Relaxed structures: MgCuO2

Films of MgCuO2 with (100) faces were cut to different thicknesses. Each has the bulk's composition, and bare surfaces. Indices refer to the conventional cell of the ordered crystal (Pmn21). The in-plane lattice was held at the bulk's, and all atoms relaxed.

The (100) surface of MgCuO2 (Pmn21), 5.0 Å film, spin-polarized, relaxed in PBEsol (VASP):
12
Lattice="5.3696 0 0 0 5.1962 0 0 0 16.3022" pbc="T T F"
O 2.311 0.697 6.529
O 0.217 3.266 6.48
Mg 2.037 2.56 6.607
Cu 0.727 5 6.768
Mg 3.228 0.045 8.151
O 5.097 0.7 8.151
Cu 4.873 2.644 8.151
O 2.992 3.277 8.151
Cu 0.727 5 9.534
Mg 2.037 2.56 9.695
O 2.311 0.697 9.773
O 0.217 3.266 9.822

The (100) surface of MgCuO2 (Pmn21), 6.6 Å film, relaxed in PBEsol (VASP):
16
Lattice="5.3696 0 0 0 5.1962 0 0 0 17.9533" pbc="T T F"
O 0.31 3.317 5.944
O 1.683 0.492 6.592
Mg 1.792 2.365 6.603
Cu 0.004 4.943 6.634
Cu 4.39 2.834 7.106
O 4.411 0.999 7.496
O 2.82 3.176 8.054
Mg 2.823 5.147 8.051
O 2.55 0.578 9.899
Mg 2.547 2.549 9.902
O 0.959 3.597 10.458
Cu 0.979 0.236 10.847
Cu 5.366 2.344 11.319
O 3.687 3.09 11.362
Mg 3.578 4.963 11.35
O 5.059 0.719 12.009

The (100) surface of MgCuO2 (Pmn21), 8.3 Å film, spin-polarized, relaxed in PBEsol (VASP):
20
Lattice="5.3696 0 0 0 5.1962 0 0 0 19.6044" pbc="T T F"
O 0.38 3.234 6.337
O 2.127 0.558 6.583
Mg 2.121 2.457 6.6
Cu 0.518 4.895 7.028
Cu 5.045 2.76 8.035
Mg 3.167 0.01 8.135
O 3.043 3.242 8.11
O 5.017 0.851 8.195
Cu 0.505 0.022 9.802
O 2.36 0.653 9.802
Mg 2.253 2.622 9.802
O 0.301 3.281 9.802
O 5.017 0.851 11.409
Mg 3.167 0.01 11.469
O 3.043 3.242 11.494
Cu 5.045 2.76 11.569
Cu 0.518 4.895 12.576
O 2.127 0.558 13.022
Mg 2.121 2.457 13.004
O 0.38 3.234 13.268

The (100) surface of MgCuO2 (Pmn21), 9.9 Å film, spin-polarized, relaxed in PBEsol (VASP):
24
Lattice="5.3696 0 0 0 5.1962 0 0 0 21.2555" pbc="T T F"
O 2.259 0.666 6.517
O 0.227 3.243 6.457
Mg 2.035 2.536 6.609
Cu 0.679 4.975 6.813
Mg 3.193 0.029 8.112
Cu 4.881 2.608 8.112
O 3.003 3.265 8.122
O 5.075 0.678 8.17
O 2.358 0.674 9.789
Mg 2.191 2.632 9.805
O 0.268 3.247 9.79
Cu 0.511 5.161 9.824
Cu 4.858 2.563 11.432
Mg 3.178 0.034 11.451
O 5.101 0.649 11.466
O 3.012 3.272 11.467
Cu 0.489 0.01 13.143
O 2.366 0.667 13.133
Mg 2.177 2.627 13.143
O 0.294 3.276 13.085
Cu 4.69 2.376 14.443
Mg 3.335 5.134 14.647
O 3.111 3.264 14.738
O 5.142 0.645 14.799
